Relaxed structures: ZnTiO3

A uniaxial stress strained ZnTiO3 along [0001]. Positive strain is tensile. The atoms and the rest of the lattice relaxed, so that the only stress is the imposed one.

ZnTiO3 (R-3), relaxed in HSE06 (VASP):
{"group": "R-3", "cell": {"a": 5.073, "c": 13.931}, "sites": [["O", "18f", 0.0157, 0.3722, 0.9217], ["Ti", "6c", 0, 0, 0.3533], ["Zn", "6c", 0, 0, 0.1389]]}

ZnTiO3 (R-3), -1% uniaxial strain along [0001], relaxed in HSE06 (VASP):
{"group": "R-3", "cell": {"a": 5.084, "c": 13.793}, "sites": [["O", "18f", 0.0159, 0.6436, 0.9215], ["Ti", "6c", 0, 0, 0.3534], ["Zn", "6c", 0, 0, 0.1384]]}

ZnTiO3 (R-3), -1% uniaxial strain along [0001], relaxed in PBEsol (GPAW):
{"group": "R-3", "cell": {"a": 5.079, "c": 13.686}, "sites": [["O", "18f", 0.0175, 0.3706, 0.9205], ["Ti", "6c", 0, 0, 0.3541], ["Zn", "6c", 0, 0, 0.1391]]}

ZnTiO3 (R-3), -1% uniaxial strain along [0001], relaxed in r2SCAN (VASP):
{"group": "R-3", "cell": {"a": 5.094, "c": 13.751}, "sites": [["O", "18f", 0.0169, 0.3708, 0.9207], ["Ti", "6c", 0, 0, 0.3536], ["Zn", "6c", 0, 0, 0.1381]]}

ZnTiO3 (R-3), -0.5% uniaxial strain along [0001], relaxed in HSE06 (VASP):
{"group": "R-3", "cell": {"a": 5.078, "c": 13.862}, "sites": [["O", "18f", 0.0158, 0.3722, 0.9216], ["Ti", "6c", 0, 0, 0.3534], ["Zn", "6c", 0, 0, 0.1386]]}

ZnTiO3 (R-3), -0.5% uniaxial strain along [0001], relaxed in PBEsol (GPAW):
{"group": "R-3", "cell": {"a": 5.073, "c": 13.755}, "sites": [["O", "18f", 0.0174, 0.3705, 0.9206], ["Ti", "6c", 0, 0, 0.354], ["Zn", "6c", 0, 0, 0.1394]]}

ZnTiO3 (R-3), -0.5% uniaxial strain along [0001], relaxed in r2SCAN (VASP):
{"group": "R-3", "cell": {"a": 5.087, "c": 13.82}, "sites": [["O", "18f", 0.0168, 0.3705, 0.9208], ["Ti", "6c", 0, 0, 0.3537], ["Zn", "6c", 0, 0, 0.1392]]}

ZnTiO3 (R-3), +0.5% uniaxial strain along [0001], relaxed in HSE06 (VASP):
{"group": "R-3", "cell": {"a": 5.068, "c": 14.002}, "sites": [["O", "18f", 0.0156, 0.372, 0.9218], ["Ti", "6c", 0, 0, 0.3532], ["Zn", "6c", 0, 0, 0.1391]]}

ZnTiO3 (R-3), +0.5% uniaxial strain along [0001], relaxed in PBEsol (GPAW):
{"group": "R-3", "cell": {"a": 5.062, "c": 13.893}, "sites": [["O", "18f", 0.0172, 0.3703, 0.9208], ["Ti", "6c", 0, 0, 0.3538], ["Zn", "6c", 0, 0, 0.1401]]}

ZnTiO3 (R-3), +0.5% uniaxial strain along [0001], relaxed in r2SCAN (VASP):
{"group": "R-3", "cell": {"a": 5.076, "c": 13.959}, "sites": [["O", "18f", 0.0166, 0.6462, 0.921], ["Ti", "6c", 0, 0, 0.3535], ["Zn", "6c", 0, 0, 0.1396]]}

ZnTiO3 (R-3), +1% uniaxial strain along [0001], relaxed in HSE06 (VASP):
{"group": "R-3", "cell": {"a": 5.063, "c": 14.071}, "sites": [["O", "18f", 0.0155, 0.6436, 0.9219], ["Ti", "6c", 0, 0, 0.3531], ["Zn", "6c", 0, 0, 0.1394]]}

ZnTiO3 (R-3), +1% uniaxial strain along [0001], relaxed in PBEsol (GPAW):
{"group": "R-3", "cell": {"a": 5.056, "c": 13.962}, "sites": [["O", "18f", 0.0171, 0.3702, 0.9209], ["Ti", "6c", 0, 0, 0.3538], ["Zn", "6c", 0, 0, 0.1405]]}

ZnTiO3 (R-3), +1% uniaxial strain along [0001], relaxed in r2SCAN (VASP):
{"group": "R-3", "cell": {"a": 5.07, "c": 14.029}, "sites": [["O", "18f", 0.0165, 0.3702, 0.9212], ["Ti", "6c", 0, 0, 0.3535], ["Zn", "6c", 0, 0, 0.14]]}

ZnTiO3 (R-3), +1% uniaxial strain along [0001], other dimensions held, relaxed in HSE06 (VASP):
{"group": "R-3", "cell": {"a": 5.073, "c": 14.071}, "sites": [["O", "18f", 0.0153, 0.3719, 0.922], ["Ti", "6c", 0, 0, 0.3531], ["Zn", "6c", 0, 0, 0.1391]]}

ZnTiO3 (R-3), +1% uniaxial strain along [0001], other dimensions held, relaxed in PBEsol (GPAW):
{"group": "R-3", "cell": {"a": 5.068, "c": 13.962}, "sites": [["O", "18f", 0.0169, 0.6466, 0.9209], ["Ti", "6c", 0, 0, 0.3538], ["Zn", "6c", 0, 0, 0.1402]]}

ZnTiO3 (R-3), +1% uniaxial strain along [0001], other dimensions held, relaxed in r2SCAN (VASP):
{"group": "R-3", "cell": {"a": 5.082, "c": 14.029}, "sites": [["O", "18f", 0.0164, 0.3703, 0.9212], ["Ti", "6c", 0, 0, 0.3535], ["Zn", "6c", 0, 0, 0.1397]]}
